KRbH2 (P4/mmm)

KRbH2 was modelled from CsRbH2 (P4/mmm; itself made from CsH by substitution) by replacing Cs by K.

PBEsol: plane-wave DFT (Quantum ESPRESSO), gave the structure
G0W0@PBE: many-body GW (VASP), at the PBEsol geometry
PET-OMat-S: machine-learned potential, relaxed for itself
r2SCAN: meta-GGA DFT (GPAW), relaxed for itself

Computing times, on virtual CPUs of a shared server
Method | k-points | One run
PBEsol (Quantum ESPRESSO) | 7×7×4 | 44 s on 1 CPU
r2SCAN (GPAW) | 7×7×4 | not given
HSE06 (PySCF) | 4×4×2 | not given
G0W0@PBE (VASP) | 3×3×2 | not given
PET-OMat-S | n/a | under 1 s on 1 CPU
One run is the wall time to compute the 4-atom cell from scratch, at fixed geometry with those k-points, plus any analysis of its bands, orbitals and charges, which differs between methods.

The G0W0@PBE k-mesh misses a band edge, which was reached by a step of 0.84 eV along the PBEsol bands.

The crystal is tetragonal (P4/mmm). Its primitive cell in fractional coordinates:
a, b, c = 3.422, 3.422, 6.852 Å; α, β, γ = 90°, 90°, 90°
H 0.5 0.5 0.2579
H 0.5 0.5 0.7421
Rb 0 0 0
K 0 0 0.5

At 0 K, PBEsol finds no imaginary vibration at the zone centre.

Property | Method and value
Band gap (eV) | PBEsol gives 2.12, G0W0@PBE gives 4.49, r2SCAN gives 2.86
Formation energy (eV/atom) | PBEsol gives −0.160, PET-OMat-S gives −0.120, r2SCAN gives −0.225
Volume per atom (Å³) | PBEsol gives 20.06, PET-OMat-S gives 21.87, r2SCAN gives 20.90
Mean static permittivity | PBEsol gives 12.3
Bulk modulus (GPa) | PBEsol gives 16, PET-OMat-S gives 14, r2SCAN gives 16
Harmonic-mean hole mass (m_e) | PBEsol gives 0.44, r2SCAN gives 0.53
Long-wavelength refractive index | PBEsol gives 1.83
Shear modulus (GPa) | PBEsol gives 12, PET-OMat-S gives 8, r2SCAN gives 11

In PBEsol the gap is indirect; the valence edge is mainly H s; the conduction edge is mainly Rb d and Rb s. Local-orbital vdW-DF-C09 in the program SIESTA disagrees on the formation energy, giving −0.353 eV/atom.